Relaxed structures: Lu2Si2O7

In Lu2Si2O7, one Lu atom in 6 was replaced by Mn or Ag. All runs used one cell of 33 atoms, in which the atoms and the lattice relaxed.

Mn substituting for Lu in Lu2Si2O7 (C2/m), 1 in 6, spin-polarized, relaxed in HSE06:
{"group": "C2", "cell": {"a": 12.77, "b": 8.733, "c": 7.287, "beta": 95.07}, "sites": [["Lu", "2b", 0, 0.9768, 0.5], ["Lu", "4c", 0.1626, 0.8575, 0.1606], ["Lu", "4c", 0.1676, 0.4708, 0.1746], ["Mn", "2b", 0, 0.3546, 0.5], ["O", "2a", 0, 0.1841, 0], ["O", "4c", 0.0002, 0.5031, 0.7036], ["O", "4c", 0.0056, 0.81, 0.2748], ["O", "4c", 0.0505, 0.1845, 0.6651], ["O", "4c", 0.1057, 0.6553, 0.9922], ["O", "4c", 0.159, 0.0141, 0.397], ["O", "4c", 0.159, 0.3196, 0.4022], ["O", "4c", 0.1644, 0.0165, 0.9238], ["O", "4c", 0.1728, 0.6715, 0.6725], ["O", "4c", 0.1768, 0.321, 0.937], ["O", "4c", 0.2237, 0.6669, 0.3367], ["Si", "4c", 0.0657, 0.6575, 0.7738], ["Si", "4c", 0.1013, 0.1764, 0.8786], ["Si", "4c", 0.2275, 0.1678, 0.4507]]}

Mn substituting for Lu in Lu2Si2O7 (C2/m), 1 in 6, spin-polarized, relaxed in PBEsol:
{"group": "C2", "cell": {"a": 12.75, "b": 8.686, "c": 7.274, "beta": 94.77}, "sites": [["Lu", "2b", 0, 0.976, 0.5], ["Lu", "4c", 0.1625, 0.8583, 0.1608], ["Lu", "4c", 0.1677, 0.4703, 0.1746], ["Mn", "2b", 0, 0.3548, 0.5], ["O", "2a", 0, 0.184, 0], ["O", "4c", 0.0012, 0.5019, 0.295], ["O", "4c", 0.0061, 0.8121, 0.2738], ["O", "4c", 0.0509, 0.1834, 0.6629], ["O", "4c", 0.1051, 0.6557, 0.9957], ["O", "4c", 0.1585, 0.3212, 0.4029], ["O", "4c", 0.1585, 0.012, 0.3982], ["O", "4c", 0.1656, 0.0147, 0.9234], ["O", "4c", 0.1729, 0.6712, 0.6738], ["O", "4c", 0.1774, 0.3231, 0.9358], ["O", "4c", 0.2239, 0.6673, 0.3344], ["Si", "4c", 0.065, 0.6576, 0.7759], ["Si", "4c", 0.102, 0.1762, 0.8775], ["Si", "4c", 0.2271, 0.1676, 0.4518]]}

Mn substituting for Lu in Lu2Si2O7 (C2/m), 1 in 6, spin-polarized, relaxed in r2SCAN:
{"group": "C2", "cell": {"a": 12.754, "b": 8.701, "c": 7.286, "beta": 95.05}, "sites": [["Lu", "2b", 0, 0.976, 0.5], ["Lu", "4c", 0.1626, 0.8581, 0.161], ["Lu", "4c", 0.1676, 0.4702, 0.1745], ["Mn", "2b", 0, 0.3548, 0.5], ["O", "2a", 0, 0.1846, 0], ["O", "4c", 0.0005, 0.5031, 0.2945], ["O", "4c", 0.0056, 0.8111, 0.2737], ["O", "4c", 0.0507, 0.1832, 0.6648], ["O", "4c", 0.1057, 0.6557, 0.9935], ["O", "4c", 0.159, 0.32, 0.4028], ["O", "4c", 0.159, 0.0132, 0.3981], ["O", "4c", 0.1648, 0.0159, 0.9238], ["O", "4c", 0.1728, 0.6712, 0.6731], ["O", "4c", 0.1769, 0.3218, 0.9358], ["O", "4c", 0.2233, 0.6669, 0.3363], ["Si", "4c", 0.0656, 0.6579, 0.7751], ["Si", "4c", 0.1013, 0.1763, 0.8784], ["Si", "4c", 0.2278, 0.1676, 0.4512]]}

Mn substituting for Lu in Lu2Si2O7 (C2/m), 1 in 6, spin-polarized, relaxed in r2SCAN+rVV10:
{"group": "C2", "cell": {"a": 12.712, "b": 8.665, "c": 7.28, "beta": 95.07}, "sites": [["Lu", "2b", 0, 0.9751, 0.5], ["Lu", "4c", 0.1625, 0.8588, 0.1609], ["Lu", "4c", 0.1675, 0.4693, 0.1747], ["Mn", "2b", 0, 0.3549, 0.5], ["O", "2a", 0, 0.1839, 0], ["O", "4c", 0.0002, 0.5028, 0.2941], ["O", "4c", 0.0056, 0.8117, 0.2727], ["O", "4c", 0.0503, 0.1828, 0.6644], ["O", "4c", 0.1058, 0.6555, 0.9946], ["O", "4c", 0.1585, 0.3209, 0.4048], ["O", "4c", 0.1592, 0.0126, 0.3989], ["O", "4c", 0.1651, 0.015, 0.9226], ["O", "4c", 0.1734, 0.6728, 0.6745], ["O", "4c", 0.1768, 0.3222, 0.935], ["O", "4c", 0.2228, 0.6669, 0.3359], ["Si", "4c", 0.0659, 0.658, 0.7761], ["Si", "4c", 0.1013, 0.1759, 0.8776], ["Si", "4c", 0.2277, 0.1679, 0.4519]]}

Ag substituting for Lu in Lu2Si2O7 (C2/m), 1 in 6, spin-polarized, relaxed in HSE06:
{"group": "C2", "cell": {"a": 12.691, "b": 8.836, "c": 7.384, "beta": 94.35}, "sites": [["Ag", "2b", 0, 0.349, 0.5], ["Lu", "2b", 0, 0.9722, 0.5], ["Lu", "4c", 0.1635, 0.4741, 0.1698], ["Lu", "4c", 0.1659, 0.8587, 0.1646], ["O", "2a", 0, 0.1746, 0], ["O", "4c", 0.0005, 0.511, 0.2714], ["O", "4c", 0.0054, 0.8143, 0.2707], ["O", "4c", 0.0565, 0.1637, 0.6724], ["O", "4c", 0.1098, 0.6645, 0.9936], ["O", "4c", 0.1591, 0.3201, 0.4024], ["O", "4c", 0.1607, 0.0152, 0.397], ["O", "4c", 0.1708, 0.0168, 0.9348], ["O", "4c", 0.1717, 0.6766, 0.6697], ["O", "4c", 0.1735, 0.3194, 0.9378], ["O", "4c", 0.2232, 0.6659, 0.3377], ["Si", "4c", 0.0664, 0.6649, 0.7806], ["Si", "4c", 0.1035, 0.17, 0.8841], ["Si", "4c", 0.2279, 0.1669, 0.4535]]}

Ag substituting for Lu in Lu2Si2O7 (C2/m), 1 in 6, spin-polarized, relaxed in PBEsol:
{"group": "C2", "cell": {"a": 12.686, "b": 8.799, "c": 7.375, "beta": 94.04}, "sites": [["Ag", "2b", 0, 0.3509, 0.5], ["Lu", "2b", 0, 0.9722, 0.5], ["Lu", "4c", 0.164, 0.4736, 0.1688], ["Lu", "4c", 0.1659, 0.8593, 0.1657], ["O", "2a", 0, 0.1765, 0], ["O", "4c", 0.002, 0.5098, 0.2673], ["O", "4c", 0.0058, 0.8167, 0.2699], ["O", "4c", 0.0585, 0.1618, 0.6703], ["O", "4c", 0.1095, 0.6654, 0.9967], ["O", "4c", 0.1601, 0.0133, 0.3978], ["O", "4c", 0.1603, 0.3218, 0.4011], ["O", "4c", 0.171, 0.6746, 0.6695], ["O", "4c", 0.1717, 0.0155, 0.9359], ["O", "4c", 0.1745, 0.3212, 0.9365], ["O", "4c", 0.2231, 0.6657, 0.3351], ["Si", "4c", 0.0655, 0.6652, 0.7828], ["Si", "4c", 0.1043, 0.1701, 0.8832], ["Si", "4c", 0.2277, 0.1664, 0.4549]]}

Ag substituting for Lu in Lu2Si2O7 (C2/m), 1 in 6, spin-polarized, relaxed in r2SCAN:
{"group": "C2", "cell": {"a": 12.691, "b": 8.806, "c": 7.388, "beta": 94.4}, "sites": [["Ag", "2b", 0, 0.3509, 0.5], ["Lu", "2b", 0, 0.9721, 0.5], ["Lu", "4c", 0.164, 0.4737, 0.1687], ["Lu", "4c", 0.1659, 0.8594, 0.1657], ["O", "2a", 0, 0.1772, 0], ["O", "4c", 0.0017, 0.5109, 0.2675], ["O", "4c", 0.0054, 0.8156, 0.2699], ["O", "4c", 0.0571, 0.1623, 0.6724], ["O", "4c", 0.1101, 0.6655, 0.9946], ["O", "4c", 0.1606, 0.0142, 0.3982], ["O", "4c", 0.1608, 0.3203, 0.4006], ["O", "4c", 0.1706, 0.6735, 0.6691], ["O", "4c", 0.1708, 0.0168, 0.9358], ["O", "4c", 0.1739, 0.3205, 0.936], ["O", "4c", 0.2228, 0.6657, 0.3371], ["Si", "4c", 0.066, 0.6651, 0.7821], ["Si", "4c", 0.1034, 0.1704, 0.8839], ["Si", "4c", 0.2287, 0.1661, 0.4538]]}

Ag substituting for Lu in Lu2Si2O7 (C2/m), 1 in 6, spin-polarized, relaxed in r2SCAN+rVV10:
{"group": "C2", "cell": {"a": 12.65, "b": 8.765, "c": 7.382, "beta": 94.45}, "sites": [["Ag", "2b", 0, 0.3514, 0.5], ["Lu", "2b", 0, 0.971, 0.5], ["Lu", "4c", 0.1641, 0.4727, 0.1689], ["Lu", "4c", 0.1659, 0.8601, 0.1656], ["O", "2a", 0, 0.1768, 0], ["O", "4c", 0.0013, 0.5099, 0.2673], ["O", "4c", 0.0054, 0.816, 0.2689], ["O", "4c", 0.0566, 0.1624, 0.6716], ["O", "4c", 0.1102, 0.6651, 0.9955], ["O", "4c", 0.1605, 0.3214, 0.4024], ["O", "4c", 0.1606, 0.0137, 0.399], ["O", "4c", 0.1709, 0.0159, 0.9344], ["O", "4c", 0.1711, 0.6747, 0.6699], ["O", "4c", 0.1739, 0.321, 0.9351], ["O", "4c", 0.2224, 0.6657, 0.3366], ["Si", "4c", 0.0663, 0.665, 0.7828], ["Si", "4c", 0.1033, 0.1703, 0.8829], ["Si", "4c", 0.2286, 0.1664, 0.4545]]}
